AuRhS2 (P63/mmc)

AuRhS2 was built from AuRhO2 (P63/mmc) by replacing O by S.

How was it computed?
We optimised the atoms and lattice with plane-wave r2SCAN in VASP, keeping the symmetry. We then ran the hybrid HSE06 (VASP) on the result. For comparison we relaxed it with PBEsol (GPAW) and the machine-learned potential SevenNet-0.

Computing times, on virtual CPUs of a shared Intel Xeon server
Method | k-points | One run
r2SCAN (VASP) | 8×8×2 | not given
r2SCAN (GPAW) | 8×8×2 | 5.6 min on 8 CPUs
PBEsol (GPAW) | 8×8×2 | 1.8 min on 2 CPUs
HSE06 (VASP) | 5×5×1 | not given
SevenNet-0 | n/a | under 1 s on 1 CPU
PBEsol+DMFT (w2dynamics) | 12×12×4 | not given
One run is the wall time to compute the 8-atom cell from scratch, at fixed geometry with those k-points, plus any analysis of its bands, orbitals and charges, which differs between methods. DMFT's k-points and times are for primitive cells, which can have fewer atoms, and one run covers its bands and all the iterations of its loop.

The formation energy's elemental references include the S8 molecule.

Where are the atoms?
The crystal is hexagonal (P63/mmc). Its primitive cell in fractional coordinates:
a, b, c = 3.545, 3.545, 13.941 Å; α, β, γ = 90°, 90°, 120°
S 0.3333 0.6667 0.0851
S 0.6667 0.3333 0.9149
S 0.6667 0.3333 0.5851
S 0.3333 0.6667 0.4149
Rh 0 0 0
Rh 0 0 0.5
Au 0.3333 0.6667 0.25
Au 0.6667 0.3333 0.75

Rh has 6 S at 2.37 Å.

What does the calculation predict?
Property | Method and value
Band gap (eV) | r2SCAN gives 0.86, HSE06 gives 1.61, PBEsol gives 0.58
Formation energy (eV/atom) | r2SCAN gives −0.510, PBEsol gives −0.399, SevenNet-0 gives −0.348
Volume per atom (Å³) | r2SCAN gives 18.97, PBEsol gives 18.71, SevenNet-0 gives 20.29
Bulk modulus (GPa) | r2SCAN gives 116, PBEsol gives 118, SevenNet-0 gives 91
Harmonic-mean electron mass (m_e) | r2SCAN gives 0.367, PBEsol gives 0.342
Harmonic-mean hole mass (m_e) | r2SCAN gives 0.86, PBEsol gives 0.92
Shear modulus (GPa) | r2SCAN gives 36, PBEsol gives 33, SevenNet-0 gives 17

In r2SCAN the gap is indirect; the valence edge is mainly S p and Rh d; the conduction edge is mainly Rh d. Dynamical mean-field theory (PBEsol+DMFT in w2dynamics; U = 4.5 eV and J = 0.67 eV on Rh d; a static U of 3 eV on S p) describes the paramagnet at 600 K. Such results depend on U and J, and a gap is typically 0.6 eV off. The paramagnet is an insulator, whose states are 23% Rh d just below the gap and 47% just above. It has a gap of about 0.9 eV and no large unscreened d moment.

What is known of its stability?
At 0 K, PBEsol finds no imaginary vibration at the zone centre.